Crystal record: Ti4Ru3Cu (Fmmm)

Ti4Ru3Cu was built from Ti4Ru3Cu (Pmmm) by rearranging the Cu and Ru atoms into a pattern of space group Fmmm.

Structure relaxed by r2SCAN in the program VASP. Also run on that structure: BEEF-vdW (VASP). Relaxed separately: PBEsol (Quantum ESPRESSO) and the machine-learned potential PET-OMAD-S.

Computing times, on virtual CPUs of a shared Intel Xeon server
Method | k-points | One run
r2SCAN (VASP) | 6×6×6 | not given
r2SCAN (GPAW) | 6×6×6 | 33 min on 8 CPUs
PBEsol (Quantum ESPRESSO) | 6×6×6 | not given
BEEF-vdW (VASP) | 6×6×6 | not given
PET-OMAD-S | n/a | under 1 s on 1 CPU
One run is the wall time to compute the 16-atom cell from scratch, at fixed geometry with those k-points, plus any analysis of its bands, orbitals and charges, which differs between methods.

BEEF-vdW is a GGA with nonlocal correlation for dispersion forces, fitted with surface chemistry in mind. The density of states is a broadened average over interpolated bands, and can be 20% or more from the value at the Fermi level itself.

The crystal is orthorhombic, Fmmm (No. 69), with a = 6.140 Å, b = 8.672 Å, c = 17.361 Å. Its sites are Ti 16j (1/4, 1/4, 0.1250), 8g (0.251, 0, 0), 8d (1/4, 0, 1/4); Cu 8i (0, 0, 0.1245); Ru 8i (0, 0, 0.3750), 8h (0, 0.248, 0), 8c (0, 1/4, 1/4).

At 0 K, PET-OMAD-S finds no imaginary vibration in a supercell of 64 atoms. In r2SCAN another ordering, of space group C2/m, lies 5 meV/atom lower.

Formation energy (eV/atom): r2SCAN gives −0.627, PBEsol gives −0.560, PET-OMAD-S gives −0.546
Volume per atom (Å³): r2SCAN gives 14.44, PBEsol gives 14.08, PET-OMAD-S gives 14.10
Bulk modulus (GPa): PET-OMAD-S gives 185
Density of states within 0.4 eV of E_F (states/eV per atom): r2SCAN gives 0.57, PBEsol gives 0.61, BEEF-vdW gives 0.64

It has no band gap in r2SCAN.